Relaxed structures from a DFT study of interstitial Au in Y2O3 (Ia-3)

They can include metastable forms and reference structures, such as a clean host or a free molecule. Learned potentials proposed many of the starting structures, and made any amorphous part.

A periodic cell (AuO96Y64, charge -1), relaxed in r2SCAN:
161
Lattice="-10.6087 -10.6087 0 -10.6087 0 -10.6087 0 -10.6087 -10.6087" pbc="T T T"
Y -15.911 -15.911 -21.204
O -12.126 -12.071 -20.153
O -14.885 -14.395 -19.817
O -17.297 -16.93 -19.724
Y -12.943 -10.568 -18.617
Y -13.548 -15.79 -18.434
Y -15.944 -13.27 -18.198
Y -10.597 -7.943 -18.215
Au -10.273 -11.387 -17.889
O -17.355 -14.868 -17.396
O -12.121 -14.352 -17.37
O -14.43 -11.68 -17.401
O -9.099 -9.371 -17.39
O -16.857 -19.687 -17.271
O -14.861 -17.362 -17.27
O -19.711 -17.249 -16.931
O -12.132 -9.216 -16.915
O -14.676 -14.499 -16.832
Y -10.782 -15.748 -16.055
Y -13.253 -18.235 -15.907
Y -15.971 -15.941 -15.888
Y -18.573 -13.605 -15.903
Y -13.251 -13.088 -15.945
Y -15.886 -10.616 -15.907
Y -7.885 -8.258 -15.902
Y -10.601 -5.309 -15.907
Y -10.703 -10.359 -15.538
O -14.419 -9.221 -14.867
O -14.395 -19.848 -14.84
O -17.411 -17.291 -14.801
O -9.139 -11.887 -14.769
O -12.153 -14.516 -14.663
O -11.669 -17.372 -14.554
O -9.273 -14.806 -14.461
O -16.99 -14.416 -14.506
O -14.899 -12.107 -14.525
O -12.032 -11.675 -14.451
O -11.653 -6.836 -14.544
O -14.545 -16.963 -14.397
O -19.84 -14.879 -14.408
O -6.636 -9.57 -14.401
O -9.438 -8.989 -14.442
Y -15.889 -18.564 -13.576
Y -10.61 -13.26 -13.56
Y -13.645 -10.625 -13.26
Y -2.985 -10.619 -13.254
Y -12.923 -5.309 -13.287
Y -18.21 -15.903 -13.237
Y -12.929 -15.934 -13.216
Y -8.238 -10.587 -13.201
Y -10.606 -18.54 -12.947
Y -15.916 -13.263 -12.909
Y -5.318 -13.268 -12.931
Y -10.596 -7.94 -12.877
O -11.966 -9.6 -12.151
O -11.984 -20.159 -12.122
O -9.238 -16.933 -12.104
O -14.538 -14.865 -12.073
O -6.662 -11.656 -12.076
O -17.29 -11.645 -12.095
O -9.192 -6.387 -12.126
O -11.648 -3.826 -12.053
O -20.18 -12.114 -12.008
O -14.864 -9.104 -11.997
O -4.254 -9.127 -11.968
O -6.322 -6.795 -11.962
O -11.634 -14.408 -11.915
O -9.547 -12.097 -11.949
O -6.816 -14.527 -11.666
O -3.817 -11.996 -11.661
O -12.103 -6.708 -11.708
O -12.081 -17.297 -11.63
O -17.395 -14.536 -11.624
O -14.414 -11.988 -11.644
O -9.109 -9.237 -11.604
Y -10.584 -5.356 -10.704
Y -13.283 -3.044 -10.655
Y -7.954 -18.212 -10.615
Y -10.607 -15.91 -10.59
Y -13.258 -13.604 -10.587
Y -18.564 -12.897 -10.594
Y -7.955 -12.921 -10.588
Y -15.896 -10.594 -10.611
Y -10.609 -10.614 -10.597
Y -5.29 -10.628 -10.599
Y -13.264 -8.28 -10.605
Y -2.639 -8.287 -10.622
Y -7.928 -7.626 -10.598
Y -5.294 -5.297 -10.592
Y -10.609 -0.024 -10.626
O -9.116 -14.529 -9.554
O -12.1 -11.989 -9.556
O -17.337 -9.175 -9.582
O -6.775 -9.239 -9.56
O -14.429 -6.678 -9.587
O -3.791 -6.681 -9.559
O -9.138 -3.97 -9.604
O -12.108 -4.514 -9.398
O -9.541 -6.818 -9.255
O -9.037 -0.822 -9.305
O -9.566 -17.412 -9.222
O -14.861 -14.423 -9.211
O -16.896 -12.084 -9.223
O -6.354 -12.091 -9.221
O -11.652 -9.118 -9.249
O -1.055 -9.102 -9.242
O -11.984 -14.871 -9.086
O -9.229 -11.648 -9.095
O -14.514 -9.557 -9.116
O -3.916 -9.561 -9.117
O -6.648 -6.37 -9.109
Y -10.609 -13.258 -8.29
Y -5.292 -7.955 -8.297
Y -15.86 -7.898 -8.307
Y -10.806 -3.11 -8.313
Y -12.91 -10.605 -7.956
Y -18.101 -10.537 -7.965
Y -8.312 -15.905 -7.949
Y -7.604 -10.604 -7.947
Y -8.255 -5.344 -7.945
Y -2.996 -5.297 -7.945
Y -10.6 -7.965 -7.62
Y -5.289 -2.641 -7.599
O -14.511 -11.648 -6.79
O -9.219 -9.578 -6.79
O -12.013 -6.49 -6.827
O -1.379 -6.347 -6.793
O -6.648 -4.244 -6.809
O -9.589 -14.407 -6.668
O -11.642 -12.106 -6.679
O -6.334 -9.11 -6.682
O -4.281 -6.776 -6.684
O -9.412 -3.878 -6.742
O -9.139 -6.684 -6.365
O -6.781 -11.977 -6.336
O -12.102 -9.269 -6.338
O -3.801 -3.922 -6.332
O -6.759 -1.343 -6.34
Y -13.248 -12.915 -5.306
Y -15.878 -10.602 -5.29
Y -10.604 -10.608 -5.305
Y -7.972 -8.279 -5.312
Y -2.687 -7.582 -5.31
Y -5.329 -5.27 -5.302
Y -8.015 -2.915 -5.341
O -9.108 -11.981 -4.264
O -6.81 -6.664 -4.264
O -1.497 -3.939 -4.281
O -9.561 -9.112 -3.934
O -6.389 -3.773 -3.946
O -4.247 -1.506 -3.923
O -11.981 -11.656 -3.81
O -6.675 -9.561 -3.816
O -3.942 -6.336 -3.818
Y -10.606 -13.264 -3.013
Y -5.321 -7.939 -2.999
Y -8.297 -10.602 -2.654
Y -7.655 -5.271 -2.684
O -3.945 -4.273 -1.524
O -6.362 -6.78 -1.391
O -9.121 -9.212 -1.066

A periodic cell (AuO96Y64, charge -2, atomic moments summing to 0.6 μB), relaxed in r2SCAN:
161
Lattice="-10.6087 -10.6087 0 -10.6087 0 -10.6087 0 -10.6087 -10.6087" pbc="T T T"
O -12.123 -12.016 -20.031
O -14.869 -14.436 -19.853
O -17.293 -16.981 -19.75
Y -13.602 -15.867 -18.619
Y -12.908 -10.6 -18.557
Y -15.879 -13.266 -18.235
Y -10.607 -7.978 -18.243
O -17.295 -14.87 -17.436
O -14.5 -11.656 -17.402
O -9.226 -9.572 -17.414
O -16.96 -19.731 -17.308
O -14.886 -17.35 -17.337
O -11.619 -12.105 -17.254
O -19.722 -17.314 -16.963
O -14.405 -14.522 -16.961
O -12.082 -9.223 -16.945
Y -13.273 -18.131 -15.969
Y -18.605 -13.593 -15.974
Y -21.205 -15.901 -15.905
Y -15.922 -15.884 -15.925
Y -10.594 -15.886 -15.92
Y -13.242 -12.912 -15.917
Y -15.866 -10.607 -15.91
Y -10.599 -10.606 -15.917
Y -5.297 -10.605 -15.884
Y -7.946 -8.303 -15.924
O -14.564 -19.686 -15.005
O -17.4 -17.288 -14.878
O -12.088 -14.517 -14.872
O -9.105 -11.983 -14.882
O -14.369 -9.222 -14.86
O -11.647 -17.374 -14.566
O -9.561 -9.106 -14.55
O -16.952 -14.402 -14.547
O -14.831 -12.106 -14.527
O -11.644 -6.793 -14.543
O -14.532 -16.898 -14.431
O -19.836 -14.888 -14.432
O -9.218 -14.86 -14.413
O -11.968 -11.642 -14.418
O -6.692 -9.567 -14.413
Y -15.901 -18.558 -13.613
Y -10.601 -13.253 -13.618
Y -18.22 -15.893 -13.276
Y -12.9 -15.898 -13.267
Y -13.585 -10.614 -13.263
Y -8.31 -10.605 -13.271
Y -12.886 -5.328 -13.257
Y -10.631 -18.625 -13.001
Y -15.889 -13.261 -12.928
Y -5.343 -13.282 -12.874
Y -10.591 -7.958 -12.925
Y -3.031 -10.776 -12.838
O -9.242 -16.991 -12.139
O -14.509 -14.861 -12.096
O -17.213 -11.639 -12.109
O -6.739 -11.644 -12.098
O -11.972 -9.57 -12.136
O -9.2 -6.373 -12.11
O -12.054 -20.007 -12.044
O -11.627 -14.406 -11.994
O -19.976 -12.145 -11.989
O -9.578 -12.103 -12.019
O -14.854 -9.119 -11.991
O -6.326 -6.779 -11.984
O -11.524 -4.051 -12.026
O -4.312 -9.128 -11.923
O -12.108 -17.247 -11.66
O -6.813 -14.56 -11.654
O -17.375 -14.532 -11.66
O -9.096 -9.224 -11.671
O -12.087 -6.738 -11.655
O -14.382 -11.985 -11.644
O -4.089 -12.094 -11.411
Y -13.126 -2.928 -10.74
Y -7.985 -18.263 -10.643
Y -15.899 -15.901 -10.614
Y -10.601 -15.922 -10.629
Y -13.226 -13.601 -10.602
Y -18.519 -12.924 -10.589
Y -7.977 -12.918 -10.629
Y -15.888 -10.612 -10.615
Y -10.598 -10.599 -10.633
Y -13.245 -8.311 -10.621
Y -2.641 -8.252 -10.567
Y -7.932 -7.613 -10.613
Y -10.578 -5.355 -10.591
Y -15.892 -5.299 -10.61
Y -5.407 -10.588 -10.536
O -9.097 -14.546 -9.581
O -12.074 -11.98 -9.577
O -17.405 -9.241 -9.588
O -14.411 -6.69 -9.59
O -9.087 -3.933 -9.561
O -6.838 -9.212 -9.512
O -3.809 -6.649 -9.543
O -9.564 -17.422 -9.252
O -11.623 -9.101 -9.285
O -14.855 -14.399 -9.232
O -16.929 -12.084 -9.223
O -6.397 -12.13 -9.202
O -9.215 -11.621 -9.217
O -1.055 -9.139 -9.235
O -9.504 -6.798 -9.233
O -11.958 -4.254 -9.159
O -11.966 -14.876 -9.123
O -14.526 -9.566 -9.119
O -3.945 -9.547 -9.086
O -6.66 -6.328 -9.115
O -9.242 -1.059 -9.144
Y -10.53 -13.233 -8.293
Y -15.911 -7.955 -8.314
Y -5.308 -7.95 -8.282
Y -10.594 -2.645 -8.291
Y -8.3 -15.94 -7.976
Y -18.24 -10.611 -7.981
Y -12.912 -10.605 -7.979
Y -8.275 -5.284 -7.96
Y -2.976 -5.292 -7.965
Y -7.609 -10.689 -7.915
Y -10.606 -7.89 -7.653
Y -5.316 -2.643 -7.625
O -9.129 -9.385 -6.939
O -14.559 -11.659 -6.816
O -1.375 -6.354 -6.81
O -11.97 -6.251 -6.821
O -6.665 -4.257 -6.791
O -9.587 -14.522 -6.711
O -11.68 -12.152 -6.713
O -6.296 -9.131 -6.668
O -4.257 -6.783 -6.676
O -9.536 -3.787 -6.675
O -12.131 -9.095 -6.558
O -3.818 -3.925 -6.361
O -6.808 -1.375 -6.357
O -6.684 -12.001 -6.285
O -9.093 -6.623 -6.339
Y -10.135 -10.797 -5.638
Y -13.313 -12.948 -5.356
Y -7.897 -8.242 -5.329
Y -2.636 -7.605 -5.314
Y -5.29 -5.295 -5.292
Y -7.944 -2.988 -5.3
Au -12.452 -10.329 -4.514
O -6.764 -6.663 -4.259
O -9.11 -12.031 -4.174
O -1.493 -3.828 -4.237
O -9.435 -9.134 -4.019
O -6.351 -3.818 -3.924
O -6.62 -9.551 -3.812
O -3.91 -6.349 -3.826
O -4.245 -1.515 -3.846
Y -5.274 -7.957 -2.994
Y -10.647 -13.219 -2.836
Y -8.248 -10.602 -2.653
Y -7.618 -5.322 -2.65
O -1.472 -1.492 -1.564
O -3.898 -4.275 -1.522
O -6.353 -6.819 -1.388
O -9.161 -9.269 -1.095
Y -0.149 -0.168 -0.173

A periodic cell (AuO96Y64, atomic moments summing to 0.9 μB), relaxed in r2SCAN:
161
Lattice="-10.6087 -10.6087 0 -10.6087 0 -10.6087 0 -10.6087 -10.6087" pbc="T T T"
Y -21.137 -21.137 -21.137
O -12.061 -11.957 -20.172
O -17.303 -16.878 -19.808
O -14.852 -14.398 -19.846
Au -19.014 -19.015 -19.015
Y -13.612 -15.916 -18.577
Y -12.941 -10.628 -18.562
Y -15.935 -13.275 -18.229
Y -10.836 -7.892 -18.135
O -17.321 -14.883 -17.418
O -14.558 -11.671 -17.415
O -16.878 -19.808 -17.303
O -14.883 -17.418 -17.321
O -11.682 -12.118 -17.283
O -9.208 -9.779 -17.241
O -14.444 -14.553 -16.965
O -19.808 -17.303 -16.879
O -12.162 -9.234 -16.916
Y -13.275 -18.229 -15.935
Y -15.94 -15.94 -15.94
Y -18.577 -13.613 -15.916
Y -13.287 -12.943 -15.92
Y -10.651 -10.636 -15.864
Y -7.969 -8.353 -15.909
Y -10.623 -5.281 -15.87
O -14.398 -19.846 -14.852
O -17.418 -17.321 -14.884
O -12.111 -14.553 -14.892
O -9.128 -12.01 -14.857
O -14.437 -9.24 -14.878
O -11.67 -17.415 -14.559
O -16.965 -14.444 -14.553
O -14.891 -12.112 -14.553
O -9.576 -9.124 -14.506
O -11.67 -6.794 -14.514
O -14.553 -16.965 -14.444
O -19.845 -14.852 -14.398
O -9.239 -14.878 -14.437
O -12.017 -11.698 -14.4
O -6.681 -9.585 -14.424
Y -15.915 -18.577 -13.612
Y -10.622 -13.276 -13.611
Y -18.228 -15.935 -13.275
Y -12.943 -15.92 -13.287
Y -13.611 -10.623 -13.275
Y -8.308 -10.619 -13.259
Y -2.965 -10.603 -13.235
Y -12.914 -5.29 -13.238
Y -10.628 -18.562 -12.942
Y -15.92 -13.287 -12.942
Y -5.29 -13.239 -12.914
Y -10.612 -7.957 -12.91
O -9.234 -16.916 -12.162
O -11.956 -20.172 -12.061
O -14.553 -14.892 -12.112
O -17.283 -11.682 -12.118
O -6.679 -11.641 -12.105
O -11.991 -9.572 -12.115
O -9.234 -6.352 -12.101
O -11.698 -14.401 -12.017
O -20.172 -12.061 -11.957
O -9.572 -12.116 -11.992
O -14.856 -9.129 -12.01
O -4.253 -9.11 -11.986
O -6.353 -6.815 -11.996
O -11.636 -3.805 -11.969
O -12.118 -17.283 -11.682
O -17.415 -14.559 -11.67
O -6.794 -14.514 -11.67
O -14.4 -12.017 -11.698
O -3.805 -11.969 -11.636
O -9.12 -9.241 -11.645
O -12.104 -6.68 -11.641
Y -7.891 -18.135 -10.837
Y -10.635 -15.864 -10.651
Y -5.28 -15.871 -10.623
Y -13.275 -13.611 -10.622
Y -18.562 -12.942 -10.628
Y -7.957 -12.91 -10.612
Y -15.864 -10.651 -10.636
Y -10.618 -10.618 -10.618
Y -5.309 -10.601 -10.608
Y -13.259 -8.308 -10.619
Y -2.655 -8.295 -10.609
Y -7.963 -7.621 -10.612
Y -10.608 -5.309 -10.601
Y -5.314 -5.321 -10.622
Y -13.235 -2.965 -10.603
O -17.24 -9.207 -9.78
O -9.124 -14.506 -9.576
O -12.115 -11.992 -9.572
O -6.805 -9.232 -9.566
O -14.423 -6.681 -9.585
O -3.816 -6.689 -9.563
O -9.112 -3.942 -9.57
O -9.778 -17.241 -9.209
O -14.878 -14.438 -9.24
O -16.916 -12.162 -9.234
O -6.352 -12.101 -9.234
O -11.645 -9.12 -9.241
O -1.102 -9.093 -9.181
O -9.566 -6.806 -9.232
O -12.01 -14.857 -9.129
O -9.241 -11.646 -9.12
O -14.506 -9.577 -9.124
O -3.942 -9.571 -9.112
O -6.686 -6.354 -9.123
O -11.986 -4.253 -9.11
O -9.181 -1.102 -9.093
Y -15.909 -7.969 -8.353
Y -10.618 -13.259 -8.308
Y -5.313 -7.962 -8.3
Y -10.609 -2.656 -8.295
Y -8.353 -15.91 -7.969
Y -12.91 -10.612 -7.957
Y -7.62 -10.612 -7.963
Y -8.299 -5.314 -7.962
Y -3.017 -5.296 -7.968
Y -18.136 -10.838 -7.89
Y -10.612 -7.964 -7.621
Y -5.259 -2.7 -7.592
O -14.514 -11.671 -6.794
O -9.231 -9.566 -6.805
O -11.996 -6.353 -6.815
O -6.678 -4.285 -6.799
O -9.585 -14.424 -6.681
O -11.641 -12.105 -6.68
O -6.354 -9.123 -6.686
O -4.285 -6.799 -6.678
O -1.46 -6.278 -6.725
O -9.562 -3.816 -6.688
O -6.815 -11.996 -6.353
O -12.101 -9.234 -6.352
O -9.123 -6.687 -6.354
O -3.796 -3.932 -6.337
O -6.724 -1.461 -6.278
Y -13.238 -12.915 -5.29
Y -15.87 -10.623 -5.28
Y -10.601 -10.608 -5.309
Y -5.321 -10.622 -5.314
Y -7.962 -8.3 -5.313
Y -2.699 -7.592 -5.259
Y -10.621 -5.315 -5.321
Y -5.304 -5.305 -5.305
Y -7.968 -3.018 -5.296
O -9.11 -11.987 -4.253
O -6.799 -6.678 -4.285
O -1.496 -3.905 -4.22
O -9.57 -9.112 -3.942
O -6.337 -3.797 -3.932
O -4.22 -1.496 -3.905
O -11.968 -11.636 -3.805
O -6.688 -9.563 -3.816
O -3.932 -6.338 -3.797
Y -10.603 -13.235 -2.965
Y -5.295 -7.969 -3.018
Y -8.295 -10.609 -2.655
Y -7.592 -5.259 -2.7
O -6.278 -6.725 -1.461
O -3.905 -4.22 -1.496
O -9.093 -9.181 -1.102

A periodic cell (AuO96Y64, charge +2, atomic moments summing to 0.9 μB), relaxed in r2SCAN:
161
Lattice="-10.6087 -10.6087 0 -10.6087 0 -10.6087 0 -10.6087 -10.6087" pbc="T T T"
O -12.163 -12.014 -20.064
O -14.972 -14.51 -19.914
O -17.308 -16.968 -19.744
Y -13.657 -16.11 -18.613
Au -13.261 -13.261 -18.565
Y -12.865 -10.412 -18.517
Y -16.097 -13.315 -18.273
Y -10.57 -7.919 -18.198
O -14.48 -11.746 -17.468
O -17.306 -14.907 -17.387
O -9.214 -9.554 -17.387
O -16.952 -19.727 -17.292
O -14.89 -17.424 -17.296
O -11.55 -12.012 -17.216
O -14.359 -14.507 -17.067
O -19.711 -17.282 -16.948
O -12.06 -9.171 -16.909
Y -13.256 -18.239 -15.901
Y -15.922 -15.933 -15.889
Y -18.585 -13.614 -15.893
Y -10.558 -10.558 -15.851
Y -7.932 -8.288 -15.907
Y -13.191 -12.871 -15.744
O -14.416 -19.836 -14.863
O -17.38 -17.272 -14.874
O -12.102 -14.527 -14.853
O -14.426 -9.249 -14.906
O -9.085 -11.969 -14.838
O -11.653 -17.405 -14.547
O -16.937 -14.419 -14.542
O -14.862 -12.095 -14.534
O -9.524 -9.071 -14.503
O -11.646 -6.795 -14.521
O -14.529 -16.947 -14.43
O -19.833 -14.868 -14.41
O -9.24 -14.877 -14.429
O -11.96 -11.64 -14.358
O -6.666 -9.55 -14.413
Y -15.904 -18.565 -13.593
Y -10.563 -13.264 -13.572
Y -18.213 -15.904 -13.251
Y -2.999 -10.606 -13.274
Y -12.909 -5.331 -13.283
Y -12.914 -15.916 -13.248
Y -13.613 -10.583 -13.239
Y -8.278 -10.581 -13.236
Y -10.618 -18.566 -12.929
Y -15.909 -13.262 -12.909
Y -5.35 -13.258 -12.95
Y -10.601 -7.945 -12.897
O -11.993 -20.183 -12.091
O -9.247 -16.972 -12.108
O -14.532 -14.869 -12.106
O -17.298 -11.654 -12.112
O -6.673 -11.645 -12.092
O -11.985 -9.552 -12.106
O -9.234 -6.312 -12.076
O -11.643 -14.422 -11.984
O -20.193 -12.103 -11.98
O -9.555 -12.087 -11.978
O -14.876 -9.119 -12.001
O -4.26 -9.117 -11.975
O -6.351 -6.792 -11.989
O -11.66 -3.818 -11.988
O -12.105 -17.294 -11.658
O -6.828 -14.553 -11.683
O -17.403 -14.528 -11.655
O -14.423 -11.982 -11.656
O -3.811 -11.995 -11.668
O -9.117 -9.212 -11.631
O -12.096 -6.665 -11.616
Y -13.331 -3.042 -10.778
Y -7.981 -18.234 -10.615
Y -15.906 -15.906 -10.604
Y -10.611 -15.911 -10.608
Y -13.255 -13.6 -10.607
Y -18.546 -12.908 -10.629
Y -7.972 -12.925 -10.624
Y -15.918 -10.616 -10.612
Y -10.609 -10.607 -10.602
Y -5.3 -10.603 -10.602
Y -13.259 -8.328 -10.62
Y -2.657 -8.283 -10.62
Y -7.948 -7.605 -10.601
Y -10.581 -5.3 -10.614
O -9.113 -14.536 -9.563
O -12.102 -11.985 -9.565
O -17.42 -9.239 -9.574
O -6.786 -9.226 -9.568
O -14.461 -6.743 -9.612
O -3.813 -6.678 -9.569
O -9.11 -3.91 -9.544
O -9.569 -17.403 -9.229
O -14.866 -14.415 -9.234
O -16.961 -12.104 -9.235
O -6.373 -12.101 -9.242
O -11.659 -9.116 -9.228
O -1.023 -9.098 -9.226
O -9.573 -6.78 -9.229
O -11.984 -14.868 -9.119
O -9.234 -11.653 -9.119
O -14.545 -9.583 -9.123
O -3.909 -9.547 -9.086
O -6.681 -6.344 -9.113
O -12.041 -4.167 -9.054
O -9.216 -1.006 -9.135
Y -10.611 -13.26 -8.297
Y -15.951 -7.994 -8.324
Y -5.307 -7.941 -8.295
Y -10.425 -2.599 -8.249
Y -8.313 -15.923 -7.966
Y -12.924 -10.617 -7.955
Y -7.63 -10.59 -7.973
Y -2.99 -5.296 -7.958
Y -18.208 -10.599 -7.946
Y -8.283 -5.323 -7.94
Y -10.606 -7.972 -7.618
Y -5.302 -2.653 -7.616
O -14.538 -11.654 -6.794
O -9.232 -9.569 -6.8
O -12.004 -6.366 -6.827
O -1.368 -6.33 -6.79
O -6.679 -4.261 -6.794
O -9.561 -14.418 -6.678
O -11.656 -12.107 -6.679
O -6.34 -9.133 -6.684
O -4.254 -6.797 -6.685
O -9.54 -3.812 -6.671
O -6.803 -12.004 -6.368
O -12.1 -9.236 -6.345
O -9.127 -6.687 -6.345
O -3.811 -3.929 -6.348
O -6.8 -1.377 -6.35
Y -10.604 -15.906 -5.301
Y -13.266 -12.922 -5.306
Y -10.616 -10.616 -5.309
Y -5.332 -10.613 -5.299
Y -7.965 -8.308 -5.312
Y -2.654 -7.585 -5.293
Y -10.613 -5.31 -5.311
Y -5.304 -5.306 -5.311
Y -7.941 -2.988 -5.289
Y -5.302 -0.002 -5.305
O -9.119 -11.994 -4.258
O -6.796 -6.701 -4.282
O -1.49 -3.931 -4.257
O -9.562 -9.122 -3.924
O -6.358 -3.826 -3.935
O -4.27 -1.491 -3.929
O -11.99 -11.653 -3.807
O -6.679 -9.601 -3.837
O -3.928 -6.361 -3.807
Y -10.613 -13.26 -3.004
Y -5.312 -7.968 -3.016
Y -8.308 -10.618 -2.662
Y -7.635 -5.332 -2.677
O -3.953 -4.273 -1.555
O -6.389 -6.842 -1.41
O -9.142 -9.25 -1.039
Y -5.354 -5.356 -0.062
Y -10.599 -10.589 -0.024

A periodic cell (AuO96Y64, charge +4, atomic moments summing to 0.9 μB), relaxed in r2SCAN:
161
Lattice="-10.6087 -10.6087 0 -10.6087 0 -10.6087 0 -10.6087 -10.6087" pbc="T T T"
O -14.832 -14.419 -19.884
O -12.303 -12.059 -19.933
O -17.289 -16.936 -19.747
Y -13.61 -16.185 -18.614
Au -13.261 -13.261 -18.565
Y -12.912 -10.337 -18.516
Y -16.159 -13.311 -18.283
Y -10.567 -7.92 -18.194
O -14.437 -11.876 -17.602
O -17.286 -14.922 -17.385
O -9.233 -9.586 -17.383
O -16.959 -19.717 -17.296
O -14.872 -17.406 -17.298
O -14.219 -14.463 -17.197
O -11.691 -12.103 -17.246
O -19.713 -17.296 -16.947
O -12.064 -9.191 -16.895
Y -13.245 -18.251 -15.889
Y -15.958 -15.984 -15.87
Y -21.213 -15.907 -15.908
Y -18.585 -13.62 -15.882
Y -7.942 -8.306 -15.912
Y -10.562 -10.563 -15.841
Y -13.218 -12.902 -15.676
O -14.42 -19.833 -14.865
O -17.389 -17.285 -14.881
O -9.109 -11.978 -14.857
O -14.436 -9.252 -14.917
O -12.117 -14.543 -14.848
O -14.891 -12.093 -14.553
O -11.653 -17.402 -14.545
O -16.92 -14.438 -14.549
O -9.56 -9.108 -14.523
O -11.644 -6.797 -14.516
O -14.537 -16.951 -14.434
O -19.826 -14.868 -14.408
O -9.239 -14.878 -14.428
O -11.971 -11.652 -14.376
O -6.681 -9.553 -14.416
Y -15.91 -18.579 -13.589
Y -10.565 -13.278 -13.565
Y -2.989 -10.597 -13.288
Y -12.902 -5.337 -13.286
Y -18.211 -15.907 -13.249
Y -12.924 -15.925 -13.233
Y -13.621 -10.576 -13.235
Y -8.284 -10.598 -13.24
Y -5.348 -13.244 -12.956
Y -10.613 -18.552 -12.933
Y -15.919 -13.267 -12.902
Y -10.61 -7.961 -12.902
O -11.986 -20.18 -12.088
O -9.233 -16.969 -12.106
O -14.54 -14.867 -12.107
O -17.306 -11.654 -12.113
O -6.675 -11.644 -12.094
O -11.992 -9.556 -12.113
O -9.234 -6.321 -12.085
O -11.647 -14.429 -11.984
O -20.212 -12.084 -11.972
O -9.559 -12.094 -11.986
O -14.878 -9.117 -12.005
O -4.261 -9.12 -11.976
O -6.357 -6.798 -11.992
O -11.632 -3.821 -11.969
O -12.103 -17.297 -11.657
O -17.418 -14.528 -11.656
O -6.805 -14.544 -11.664
O -14.428 -11.982 -11.669
O -3.797 -11.979 -11.674
O -9.117 -9.217 -11.651
O -12.087 -6.661 -11.604
Y -13.305 -3.011 -10.846
Y -10.537 -5.333 -10.653
Y -7.972 -18.216 -10.609
Y -15.908 -15.907 -10.603
Y -10.613 -15.909 -10.605
Y -13.257 -13.597 -10.604
Y -18.547 -12.902 -10.64
Y -7.987 -12.928 -10.628
Y -15.918 -10.615 -10.613
Y -10.612 -10.612 -10.602
Y -5.31 -10.597 -10.612
Y -13.259 -8.334 -10.624
Y -2.669 -8.271 -10.633
Y -7.942 -7.62 -10.606
O -9.11 -14.54 -9.56
O -12.102 -11.983 -9.566
O -17.419 -9.227 -9.575
O -6.791 -9.232 -9.565
O -14.458 -6.723 -9.627
O -3.819 -6.678 -9.568
O -9.136 -3.909 -9.542
O -6.377 -12.115 -9.251
O -9.564 -17.414 -9.225
O -14.869 -14.416 -9.236
O -16.977 -12.1 -9.239
O -11.659 -9.114 -9.234
O -1.042 -9.116 -9.224
O -9.574 -6.779 -9.236
O -11.982 -14.868 -9.117
O -9.234 -11.65 -9.122
O -14.547 -9.569 -9.125
O -3.932 -9.536 -9.081
O -6.69 -6.346 -9.117
O -9.237 -0.991 -9.136
O -12.086 -4.037 -8.92
Y -10.613 -13.259 -8.293
Y -15.956 -7.993 -8.327
Y -5.319 -7.924 -8.289
Y -10.363 -2.603 -8.239
Y -8.321 -15.927 -7.964
Y -12.926 -10.618 -7.954
Y -7.639 -10.583 -7.976
Y -2.988 -5.295 -7.959
Y -18.202 -10.595 -7.949
Y -8.275 -5.33 -7.937
Y -10.595 -7.989 -7.624
Y -5.301 -2.654 -7.62
O -14.541 -11.654 -6.795
O -9.224 -9.568 -6.796
O -11.981 -6.378 -6.832
O -1.366 -6.344 -6.787
O -6.68 -4.263 -6.791
O -9.546 -14.422 -6.674
O -11.654 -12.106 -6.677
O -6.34 -9.134 -6.677
O -4.254 -6.799 -6.679
O -9.537 -3.799 -6.662
O -6.778 -12.005 -6.371
O -6.803 -1.373 -6.353
O -12.095 -9.236 -6.345
O -9.123 -6.681 -6.347
O -3.812 -3.931 -6.347
Y -13.266 -12.925 -5.309
Y -15.909 -10.613 -5.308
Y -10.615 -10.615 -5.309
Y -5.376 -10.58 -5.259
Y -7.972 -8.293 -5.307
Y -2.655 -7.579 -5.288
Y -10.604 -5.316 -5.301
Y -5.302 -5.302 -5.311
Y -7.927 -2.986 -5.285
O -9.105 -11.994 -4.257
O -6.797 -6.696 -4.262
O -1.486 -3.932 -4.244
O -9.557 -9.116 -3.921
O -6.354 -3.82 -3.927
O -4.267 -1.485 -3.929
O -11.982 -11.655 -3.806
O -6.68 -9.592 -3.828
O -3.922 -6.358 -3.799
Y -10.604 -13.255 -3.011
Y -5.303 -7.952 -3.01
Y -8.312 -10.616 -2.663
Y -7.63 -5.315 -2.672
O -3.942 -4.261 -1.537
O -6.353 -6.806 -1.39
O -9.134 -9.238 -1.032
Y -5.351 -5.351 -0.071
Y -10.564 -10.538 -0.043
